Relaxed structures: Hf2SnS5Se

Biaxial strain was applied to Hf2SnS5Se in the (0001) plane. Positive strain is tensile. The atoms and the rest of the lattice relaxed, so that the only stress is the imposed one.

Hf2SnS5Se (P3m1), relaxed in rev-vdW-DF2 (VASP):
{"group": "P3m1", "cell": {"a": 3.658, "c": 17.698}, "sites": [["Hf", "1a", 0, 0, 0.3335], ["Hf", "1a", 0, 0, 0.6594], ["S", "1b", "1/3", "2/3", 0.0871], ["S", "1b", "1/3", "2/3", 0.4145], ["S", "1c", "2/3", "1/3", 0.2525], ["S", "1c", "2/3", "1/3", 0.5799], ["S", "1c", "2/3", "1/3", 0.9183], ["Se", "1b", "1/3", "2/3", 0.7519], ["Sn", "1a", 0, 0, 0.0028]]}

Hf2SnS5Se (P3m1), -3% biaxial strain in the (0001) plane, relaxed in HSE06+D3 (VASP):
{"group": "P3m1", "cell": {"a": 3.538, "c": 18.522}, "sites": [["Hf", "1a", 0, 0, 0.3335], ["Hf", "1a", 0, 0, 0.6599], ["S", "1b", "1/3", "2/3", 0.0832], ["S", "1b", "1/3", "2/3", 0.4127], ["S", "1c", "2/3", "1/3", 0.2542], ["S", "1c", "2/3", "1/3", 0.5818], ["S", "1c", "2/3", "1/3", 0.9224], ["Se", "1b", "1/3", "2/3", 0.7494], ["Sn", "1a", 0, 0, 0.0028]]}

Hf2SnS5Se (P3m1), -3% biaxial strain in the (0001) plane, relaxed in rev-vdW-DF2 (VASP):
{"group": "P3m1", "cell": {"a": 3.548, "c": 17.977}, "sites": [["Hf", "1a", 0, 0, 0.3341], ["Hf", "1a", 0, 0, 0.6588], ["S", "1b", "1/3", "2/3", 0.0881], ["S", "1b", "1/3", "2/3", 0.4166], ["S", "1c", "2/3", "1/3", 0.2515], ["S", "1c", "2/3", "1/3", 0.5777], ["S", "1c", "2/3", "1/3", 0.9178], ["Se", "1b", "1/3", "2/3", 0.7524], ["Sn", "1a", 0, 0, 0.003]]}

Hf2SnS5Se (P3m1), -3% biaxial strain in the (0001) plane, relaxed in r2SCAN+D3(BJ) (VASP):
{"group": "P3m1", "cell": {"a": 3.544, "c": 18.099}, "sites": [["Hf", "1a", 0, 0, 0.3338], ["Hf", "1a", 0, 0, 0.6592], ["S", "1b", "1/3", "2/3", 0.0861], ["S", "1b", "1/3", "2/3", 0.4149], ["S", "1c", "2/3", "1/3", 0.2528], ["S", "1c", "2/3", "1/3", 0.5793], ["S", "1c", "2/3", "1/3", 0.9202], ["Se", "1b", "1/3", "2/3", 0.7507], ["Sn", "1a", 0, 0, 0.0031]]}

Hf2SnS5Se (P3m1), -1.5% biaxial strain in the (0001) plane, relaxed in HSE06+D3 (VASP):
{"group": "P3m1", "cell": {"a": 3.592, "c": 18.413}, "sites": [["Hf", "1a", 0, 0, 0.3333], ["Hf", "1a", 0, 0, 0.6602], ["S", "1b", "1/3", "2/3", 0.0825], ["S", "1b", "1/3", "2/3", 0.4117], ["S", "1c", "2/3", "1/3", 0.2548], ["S", "1c", "2/3", "1/3", 0.5829], ["S", "1c", "2/3", "1/3", 0.9228], ["Se", "1b", "1/3", "2/3", 0.749], ["Sn", "1a", 0, 0, 0.0027]]}

Hf2SnS5Se (P3m1), -1.5% biaxial strain in the (0001) plane, relaxed in rev-vdW-DF2 (VASP):
{"group": "P3m1", "cell": {"a": 3.603, "c": 17.841}, "sites": [["Hf", "1a", 0, 0, 0.3338], ["Hf", "1a", 0, 0, 0.6591], ["S", "1b", "1/3", "2/3", 0.0876], ["S", "1b", "1/3", "2/3", 0.4155], ["S", "1c", "2/3", "1/3", 0.252], ["S", "1c", "2/3", "1/3", 0.5788], ["S", "1c", "2/3", "1/3", 0.9181], ["Se", "1b", "1/3", "2/3", 0.7521], ["Sn", "1a", 0, 0, 0.0029]]}

Hf2SnS5Se (P3m1), -1.5% biaxial strain in the (0001) plane, relaxed in r2SCAN+D3(BJ) (VASP):
{"group": "P3m1", "cell": {"a": 3.599, "c": 17.967}, "sites": [["Hf", "1a", 0, 0, 0.3336], ["Hf", "1a", 0, 0, 0.6593], ["S", "1b", "1/3", "2/3", 0.0856], ["S", "1b", "1/3", "2/3", 0.4139], ["S", "1c", "2/3", "1/3", 0.2533], ["S", "1c", "2/3", "1/3", 0.5803], ["S", "1c", "2/3", "1/3", 0.9206], ["Se", "1b", "1/3", "2/3", 0.7503], ["Sn", "1a", 0, 0, 0.0031]]}

Hf2SnS5Se (P3m1), +1.5% biaxial strain in the (0001) plane, relaxed in HSE06+D3 (VASP):
{"group": "P3m1", "cell": {"a": 3.702, "c": 18.155}, "sites": [["Hf", "1a", 0, 0, 0.3328], ["Hf", "1a", 0, 0, 0.6606], ["S", "1b", "1/3", "2/3", 0.0813], ["S", "1b", "1/3", "2/3", 0.4096], ["S", "1c", "2/3", "1/3", 0.256], ["S", "1c", "2/3", "1/3", 0.5851], ["S", "1c", "2/3", "1/3", 0.9238], ["Se", "1b", "1/3", "2/3", 0.7482], ["Sn", "1a", 0, 0, 0.0025]]}

Hf2SnS5Se (P3m1), +1.5% biaxial strain in the (0001) plane, relaxed in rev-vdW-DF2 (VASP):
{"group": "P3m1", "cell": {"a": 3.713, "c": 17.543}, "sites": [["Hf", "1a", 0, 0, 0.3333], ["Hf", "1a", 0, 0, 0.6596], ["S", "1b", "1/3", "2/3", 0.0867], ["S", "1b", "1/3", "2/3", 0.4135], ["S", "1c", "2/3", "1/3", 0.253], ["S", "1c", "2/3", "1/3", 0.581], ["S", "1c", "2/3", "1/3", 0.9185], ["Se", "1b", "1/3", "2/3", 0.7517], ["Sn", "1a", 0, 0, 0.0026]]}

Hf2SnS5Se (P3m1), +1.5% biaxial strain in the (0001) plane, relaxed in r2SCAN+D3(BJ) (VASP):
{"group": "P3m1", "cell": {"a": 3.708, "c": 17.684}, "sites": [["Hf", "1a", 0, 0, 0.3331], ["Hf", "1a", 0, 0, 0.6597], ["S", "1b", "1/3", "2/3", 0.0847], ["S", "1b", "1/3", "2/3", 0.4119], ["S", "1c", "2/3", "1/3", 0.2544], ["S", "1c", "2/3", "1/3", 0.5823], ["S", "1c", "2/3", "1/3", 0.9213], ["Se", "1b", "1/3", "2/3", 0.7496], ["Sn", "1a", 0, 0, 0.003]]}

Hf2SnS5Se (P3m1), +3% biaxial strain in the (0001) plane, relaxed in HSE06+D3 (VASP):
{"group": "P3m1", "cell": {"a": 3.756, "c": 18.009}, "sites": [["Hf", "1a", 0, 0, 0.3326], ["Hf", "1a", 0, 0, 0.6607], ["S", "1b", "1/3", "2/3", 0.0808], ["S", "1b", "1/3", "2/3", 0.4086], ["S", "1c", "2/3", "1/3", 0.2567], ["S", "1c", "2/3", "1/3", 0.5861], ["S", "1c", "2/3", "1/3", 0.9242], ["Se", "1b", "1/3", "2/3", 0.7478], ["Sn", "1a", 0, 0, 0.0025]]}

Hf2SnS5Se (P3m1), +3% biaxial strain in the (0001) plane, relaxed in rev-vdW-DF2 (VASP):
{"group": "P3m1", "cell": {"a": 3.767, "c": 17.37}, "sites": [["Hf", "1a", 0, 0, 0.333], ["Hf", "1a", 0, 0, 0.6599], ["S", "1b", "1/3", "2/3", 0.0863], ["S", "1b", "1/3", "2/3", 0.4125], ["S", "1c", "2/3", "1/3", 0.2535], ["S", "1c", "2/3", "1/3", 0.582], ["S", "1c", "2/3", "1/3", 0.9187], ["Se", "1b", "1/3", "2/3", 0.7516], ["Sn", "1a", 0, 0, 0.0025]]}

Hf2SnS5Se (P3m1), +3% biaxial strain in the (0001) plane, relaxed in r2SCAN+D3(BJ) (VASP):
{"group": "P3m1", "cell": {"a": 3.763, "c": 17.527}, "sites": [["Hf", "1a", 0, 0, 0.333], ["Hf", "1a", 0, 0, 0.6599], ["S", "1b", "1/3", "2/3", 0.0841], ["S", "1b", "1/3", "2/3", 0.411], ["S", "1c", "2/3", "1/3", 0.255], ["S", "1c", "2/3", "1/3", 0.5833], ["S", "1c", "2/3", "1/3", 0.9215], ["Se", "1b", "1/3", "2/3", 0.7494], ["Sn", "1a", 0, 0, 0.0028]]}

Hf2SnS5Se (P3m1), +3% biaxial strain in the (0001) plane, other dimensions held, relaxed in HSE06+D3 (VASP):
{"group": "P3m1", "cell": {"a": 3.756, "c": 18.29}, "sites": [["Hf", "1a", 0, 0, 0.3328], ["Hf", "1a", 0, 0, 0.6603], ["S", "1b", "1/3", "2/3", 0.0799], ["S", "1b", "1/3", "2/3", 0.4077], ["S", "1c", "2/3", "1/3", 0.258], ["S", "1c", "2/3", "1/3", 0.5867], ["S", "1c", "2/3", "1/3", 0.9256], ["Se", "1b", "1/3", "2/3", 0.7462], ["Sn", "1a", 0, 0, 0.0027]]}

Hf2SnS5Se (P3m1), +3% biaxial strain in the (0001) plane, other dimensions held, relaxed in rev-vdW-DF2 (VASP):
{"group": "P3m1", "cell": {"a": 3.767, "c": 17.696}, "sites": [["Hf", "1a", 0, 0, 0.3332], ["Hf", "1a", 0, 0, 0.6598], ["S", "1b", "1/3", "2/3", 0.0849], ["S", "1b", "1/3", "2/3", 0.4114], ["S", "1c", "2/3", "1/3", 0.255], ["S", "1c", "2/3", "1/3", 0.5832], ["S", "1c", "2/3", "1/3", 0.92], ["Se", "1b", "1/3", "2/3", 0.7499], ["Sn", "1a", 0, 0, 0.0025]]}

Hf2SnS5Se (P3m1), +3% biaxial strain in the (0001) plane, other dimensions held, relaxed in r2SCAN+D3(BJ) (VASP):
{"group": "P3m1", "cell": {"a": 3.763, "c": 17.831}, "sites": [["Hf", "1a", 0, 0, 0.3331], ["Hf", "1a", 0, 0, 0.6597], ["S", "1b", "1/3", "2/3", 0.083], ["S", "1b", "1/3", "2/3", 0.41], ["S", "1c", "2/3", "1/3", 0.2564], ["S", "1c", "2/3", "1/3", 0.5843], ["S", "1c", "2/3", "1/3", 0.9228], ["Se", "1b", "1/3", "2/3", 0.7478], ["Sn", "1a", 0, 0, 0.0029]]}
